Relaxed structures: Ba3Ti2SnO9

The amount of N in Ba3Ti2SnO9 was varied, by putting it in place of one O atom (next to 2 Sn) in cells of 30 and 15 atoms. In each cell the atoms and the lattice relaxed.

N substituting for O (next to 2 Sn) in Ba3Ti2SnO9 (Cmm2), 5.56% N, spin-polarized, relaxed in r2SCAN (VASP):
30
Lattice="-0.0094 -5.7051 4.1448 0.0093 5.7051 4.1448 -8.5562 2.8385 0" pbc="T T T"
Ti -2.803 -0.009 1.976
O -1.395 -1.432 2.128
O -7.158 1.36 2.068
O -4.197 1.387 2.141
O -1.391 1.424 2.125
Sn -5.67 2.843 2.077
O -7.142 4.3 2.141
O -4.191 -1.378 2.177
Ba -2.776 -2.862 4.123
Ba -5.689 -0.023 4.142
Ba -0.021 -0.015 4.116
Ba -2.762 2.863 4.116
Ba -5.65 5.71 4.142
O -5.679 -2.862 4.178
N -5.67 2.843 4.178
O -8.543 -0.009 4.283
O -2.764 0.014 4.262
O -0.019 2.834 4.262
O -2.797 5.695 4.283
Ti -8.546 -0.009 6.121
Ti -2.799 -0.005 6.091
Ti -8.54 5.692 6.091
O -4.191 -1.379 6.213
O -1.397 -1.425 6.272
O -7.157 1.359 6.322
O -4.194 1.386 6.255
O -1.392 1.424 6.279
Sn -5.67 2.843 6.269
O -7.145 4.3 6.255
Ba -0.016 0.005 8.268

N substituting for O (next to 2 Sn) in Ba3Ti2SnO9 (Cmm2), 5.56% N, spin-polarized, relaxed in PBEsol (VASP):
30
Lattice="-0.0085 -5.6786 4.108 0.0085 5.6786 4.108 -8.5195 2.8266 0" pbc="T T T"
Ti -2.785 -0.01 1.963
O -7.134 1.35 2.049
O -1.39 -1.424 2.109
O -4.171 1.376 2.122
O -1.386 1.418 2.104
Sn -5.645 2.831 2.068
O -7.12 4.285 2.122
O -4.167 -1.366 2.162
O -5.654 -2.848 4.143
Ba -2.763 -2.847 4.087
Ba -5.664 -0.018 4.106
Ba -0.021 -0.014 4.079
N -5.645 2.831 4.143
Ba -2.75 2.849 4.079
Ba -5.626 5.68 4.106
O -8.512 -0.007 4.23
O -2.741 0.016 4.212
O -0.031 2.819 4.212
O -2.779 5.669 4.23
Ti -2.782 -0.005 6.045
Ti -8.509 5.666 6.045
Ti -8.515 -0.007 6.071
O -4.166 -1.367 6.157
O -1.39 -1.419 6.218
O -4.167 1.376 6.204
O -1.386 1.418 6.227
Sn -5.645 2.831 6.207
O -7.123 4.286 6.204
O -7.132 1.349 6.27
Ba -0.017 0.004 8.195

N substituting for O (next to 2 Sn) in Ba3Ti2SnO9 (Cmm2), 11.1% N, spin-polarized, relaxed in r2SCAN (VASP):
{"group": "Cmm2", "cell": {"a": 5.709, "b": 17.181, "c": 4.154}, "sites": [["Ba", "2a", 0, 0, 0.0004], ["Ba", "4e", 0, 0.3294, 0.0069], ["N", "2b", 0, 0.5, 0.9915], ["O", "4c", 0.25, 0.25, 0.4869], ["O", "4e", 0, 0.1685, 0.969], ["O", "8f", 0.2411, 0.0868, 0.4871], ["Sn", "2b", 0, 0.5, 0.4927], ["Ti", "4e", 0, 0.1678, 0.5274]]}

N substituting for O (next to 2 Sn) in Ba3Ti2SnO9 (Cmm2), 11.1% N, spin-polarized, relaxed in PBEsol (VASP):
{"group": "Cmm2", "cell": {"a": 5.686, "b": 17.114, "c": 4.109}, "sites": [["Ba", "2a", 0, 0, 0.0002], ["Ba", "4e", 0, 0.3295, 0.0065], ["N", "2b", 0, 0.5, 0.991], ["O", "4c", 0.25, 0.25, 0.4869], ["O", "4e", 0, 0.169, 0.9729], ["O", "8f", 0.2401, 0.0873, 0.4866], ["Sn", "2b", 0, 0.5, 0.4922], ["Ti", "4e", 0, 0.1681, 0.5254]]}
